Relaxed structures: Zr4CdAlC2

In Zr4CdAlC2, every Cd atom was replaced by Li, Mg, Zn or In. Each began in the structure of Zr4CdAlC2, and the atoms and the lattice relaxed within its symmetry.

Zr4CdAlC2 (P-6m2), relaxed in PBE (VASP):
{"group": "P-6m2", "cell": {"a": 3.328, "c": 14.995}, "sites": [["Al", "1a", 0, 0, 0], ["C", "2h", "1/3", "2/3", 0.2435], ["Cd", "1f", "2/3", "1/3", 0.5], ["Zr", "2g", 0, 0, 0.3266], ["Zr", "2i", "2/3", "1/3", 0.1588]]}

Zr4InAlC2 (P-6m2), held on the lattice of Zr4CdAlC2, relaxed in PBE (VASP):
{"group": "P-6m2", "cell": {"a": 3.328, "c": 14.995}, "sites": [["Al", "1a", 0, 0, 0], ["C", "2h", "1/3", "2/3", 0.2452], ["In", "1f", "2/3", "1/3", 0.5], ["Zr", "2g", 0, 0, 0.328], ["Zr", "2i", "2/3", "1/3", 0.1603]]}
